Relaxed structures: Ba3ZrTi2O9

Biaxial strain was applied to Ba3ZrTi2O9 in the (010) plane. Positive strain is tensile. The atoms and the rest of the lattice relaxed, so that the only stress is the imposed one.

Ba3ZrTi2O9 (Pmm2), +1% biaxial strain in the (010) plane, relaxed in r2SCAN (VASP):
{"group": "Pmm2", "cell": {"a": 4.118, "b": 12.024, "c": 4.201}, "sites": [["Ba", "1b", 0, 0.5, 0.0158], ["Ba", "2g", 0, 0.1751, 0.0072], ["O", "1a", 0, 0, 0.4936], ["O", "1c", 0.5, 0, 0.9938], ["O", "1d", 0.5, 0.5, 0.478], ["O", "2g", 0, 0.337, 0.4927], ["O", "2h", 0.5, 0.1767, 0.4831], ["O", "2h", 0.5, 0.3373, 0.9651], ["Ti", "2h", 0.5, 0.3376, 0.5319], ["Zr", "1c", 0.5, 0, 0.4983]]}

Ba3ZrTi2O9 (Pmm2), +1% biaxial strain in the (010) plane, relaxed in PBEsol (VASP):
{"group": "Pmm2", "cell": {"a": 4.094, "b": 11.951, "c": 4.168}, "sites": [["Ba", "1b", 0, 0.5, 0.0169], ["Ba", "2g", 0, 0.1753, 0.008], ["O", "1a", 0, 0, 0.4916], ["O", "1c", 0.5, 0, 0.9934], ["O", "1d", 0.5, 0.5, 0.4763], ["O", "2g", 0, 0.3371, 0.493], ["O", "2h", 0.5, 0.1767, 0.4814], ["O", "2h", 0.5, 0.3373, 0.9678], ["Ti", "2h", 0.5, 0.3376, 0.5315], ["Zr", "1c", 0.5, 0, 0.4982]]}

Ba3ZrTi2O9 (Pmm2), +2% biaxial strain in the (010) plane, relaxed in r2SCAN (VASP):
{"group": "Pmm2", "cell": {"a": 4.159, "b": 11.95, "c": 4.242}, "sites": [["Ba", "1b", 0, 0.5, 0.0198], ["Ba", "2g", 0, 0.175, 0.0097], ["O", "1a", 0, 0, 0.4926], ["O", "1c", 0.5, 0, 0.9923], ["O", "1d", 0.5, 0.5, 0.474], ["O", "2g", 0, 0.337, 0.4946], ["O", "2h", 0.5, 0.1768, 0.4798], ["O", "2h", 0.5, 0.3373, 0.9617], ["Ti", "2h", 0.5, 0.3377, 0.535], ["Zr", "1c", 0.5, 0, 0.4994]]}

Ba3ZrTi2O9 (Pmm2), +2% biaxial strain in the (010) plane, relaxed in PBEsol (VASP):
{"group": "Pmm2", "cell": {"a": 4.135, "b": 11.877, "c": 4.21}, "sites": [["Ba", "1b", 0, 0.5, 0.0214], ["Ba", "2g", 0, 0.1752, 0.0111], ["O", "1a", 0, 0, 0.4907], ["O", "1c", 0.5, 0, 0.992], ["O", "1d", 0.5, 0.5, 0.4716], ["O", "2g", 0, 0.3371, 0.4948], ["O", "2h", 0.5, 0.1768, 0.4775], ["O", "2h", 0.5, 0.3374, 0.9643], ["Ti", "2h", 0.5, 0.3377, 0.5347], ["Zr", "1c", 0.5, 0, 0.4993]]}

Ba3ZrTi2O9 (Pmm2), +3% biaxial strain in the (010) plane, relaxed in r2SCAN (VASP):
{"group": "Pmm2", "cell": {"a": 4.2, "b": 11.876, "c": 4.284}, "sites": [["Ba", "1b", 0, 0.5, 0.024], ["Ba", "2g", 0, 0.1749, 0.0131], ["O", "1a", 0, 0, 0.4914], ["O", "1c", 0.5, 0, 0.99], ["O", "1d", 0.5, 0.5, 0.4696], ["O", "2g", 0, 0.337, 0.4966], ["O", "2h", 0.5, 0.1769, 0.4758], ["O", "2h", 0.5, 0.3374, 0.9582], ["Ti", "2h", 0.5, 0.3378, 0.5379], ["Zr", "1c", 0.5, 0, 0.5015]]}

Ba3ZrTi2O9 (Pmm2), +3% biaxial strain in the (010) plane, relaxed in PBEsol (VASP):
{"group": "Pmm2", "cell": {"a": 4.176, "b": 11.803, "c": 4.251}, "sites": [["Ba", "1b", 0, 0.5, 0.0262], ["Ba", "2g", 0, 0.1751, 0.0149], ["O", "1a", 0, 0, 0.4896], ["O", "1c", 0.5, 0, 0.9901], ["O", "1d", 0.5, 0.5, 0.4667], ["O", "2g", 0, 0.3371, 0.4968], ["O", "2h", 0.5, 0.1769, 0.4729], ["O", "2h", 0.5, 0.3374, 0.9608], ["Ti", "2h", 0.5, 0.3378, 0.5376], ["Zr", "1c", 0.5, 0, 0.5013]]}

Ba3ZrTi2O9 (Pmm2), +3% biaxial strain in the (010) plane, other dimensions held, relaxed in r2SCAN (VASP):
{"group": "Pmm2", "cell": {"a": 4.2, "b": 12.1, "c": 4.284}, "sites": [["Ba", "1b", 0, 0.5, 0.0236], ["Ba", "2g", 0, 0.1751, 0.0128], ["O", "1a", 0, 0, 0.4898], ["O", "1c", 0.5, 0, 0.9906], ["O", "1d", 0.5, 0.5, 0.4746], ["O", "2g", 0, 0.337, 0.4932], ["O", "2h", 0.5, 0.1768, 0.4803], ["O", "2h", 0.5, 0.3374, 0.9569], ["Ti", "2h", 0.5, 0.3376, 0.537], ["Zr", "1c", 0.5, 0, 0.5009]]}

Ba3ZrTi2O9 (Pmm2), +3% biaxial strain in the (010) plane, other dimensions held, relaxed in PBEsol (VASP):
{"group": "Pmm2", "cell": {"a": 4.176, "b": 12.026, "c": 4.251}, "sites": [["Ba", "1b", 0, 0.5, 0.0258], ["Ba", "2g", 0, 0.1754, 0.0145], ["O", "1a", 0, 0, 0.4876], ["O", "1c", 0.5, 0, 0.9905], ["O", "1d", 0.5, 0.5, 0.4723], ["O", "2g", 0, 0.337, 0.493], ["O", "2h", 0.5, 0.1768, 0.4781], ["O", "2h", 0.5, 0.3374, 0.9594], ["Ti", "2h", 0.5, 0.3377, 0.5365], ["Zr", "1c", 0.5, 0, 0.5004]]}
